Relaxed structures: Ga3AlP3As

Biaxial strain was applied to Ga3AlP3As in the (001) plane. Positive strain is tensile. Indices refer to the conventional cell of the ordered crystal (Cm). On the tetragonal axes of the simpler crystal in which Al and Ga aren't told apart, (001) is of the type {001}. The atoms and the rest of the lattice relaxed, so that the only stress is the imposed one.

Ga3AlP3As (Cm), relaxed in PBE (VASP):
{"group": "Cm", "cell": {"a": 7.867, "b": 7.868, "c": 6.812, "beta": 125.26}, "sites": [["Al", "2a", 0.2408, 0.5, 0.4948], ["As", "2a", 0.1238, 0, 0.7491], ["Ga", "2a", 0.2544, 0, 0.496], ["Ga", "4b", 0.2524, 0.2562, 0.0045], ["P", "2a", 0.1256, 0.5, 0.7497], ["P", "4b", 0.1253, 0.2503, 0.2507]]}

Ga3AlP3As (Cm), +0.8% biaxial strain in the (001) plane, relaxed in PBE (VASP):
{"group": "Cm", "cell": {"a": 7.93, "b": 7.931, "c": 6.798, "beta": 125.67}, "sites": [["Al", "2a", 0.2408, 0.5, 0.4947], ["As", "2a", 0.1237, 0, 0.749], ["Ga", "2a", 0.2544, 0, 0.496], ["Ga", "4b", 0.2524, 0.2562, 0.0045], ["P", "2a", 0.1255, 0.5, 0.7496], ["P", "4b", 0.1254, 0.2503, 0.2508]]}

Ga3AlP3As (Cm), +1.6% biaxial strain in the (001) plane, relaxed in PBE (VASP):
{"group": "Cm", "cell": {"a": 7.993, "b": 7.994, "c": 6.785, "beta": 126.08}, "sites": [["Al", "2a", 0.2408, 0.5, 0.4947], ["As", "2a", 0.1237, 0, 0.7489], ["Ga", "2a", 0.2543, 0, 0.496], ["Ga", "4b", 0.2524, 0.2562, 0.0045], ["P", "2a", 0.1254, 0.5, 0.7495], ["P", "4b", 0.1255, 0.2503, 0.2509]]}

Ga3AlP3As (Cm), +2.4% biaxial strain in the (001) plane, relaxed in PBE (VASP):
{"group": "Cm", "cell": {"a": 8.056, "b": 8.057, "c": 6.771, "beta": 126.49}, "sites": [["Al", "2a", 0.2408, 0.5, 0.4947], ["As", "2a", 0.1237, 0, 0.7487], ["Ga", "2a", 0.2543, 0, 0.4959], ["Ga", "4b", 0.2524, 0.2562, 0.0046], ["P", "2a", 0.1254, 0.5, 0.7494], ["P", "4b", 0.1255, 0.2503, 0.2511]]}

Ga3AlP3As (Cm), +2.4% biaxial strain in the (001) plane, other dimensions held, relaxed in PBE (VASP):
{"group": "Cm", "cell": {"a": 8.056, "b": 8.057, "c": 6.867, "beta": 125.91}, "sites": [["Al", "2a", 0.2409, 0.5, 0.4948], ["As", "2a", 0.1236, 0, 0.7489], ["Ga", "2a", 0.2544, 0, 0.4961], ["Ga", "4b", 0.2523, 0.2561, 0.0044], ["P", "2a", 0.1255, 0.5, 0.7494], ["P", "4b", 0.1255, 0.2504, 0.251]]}
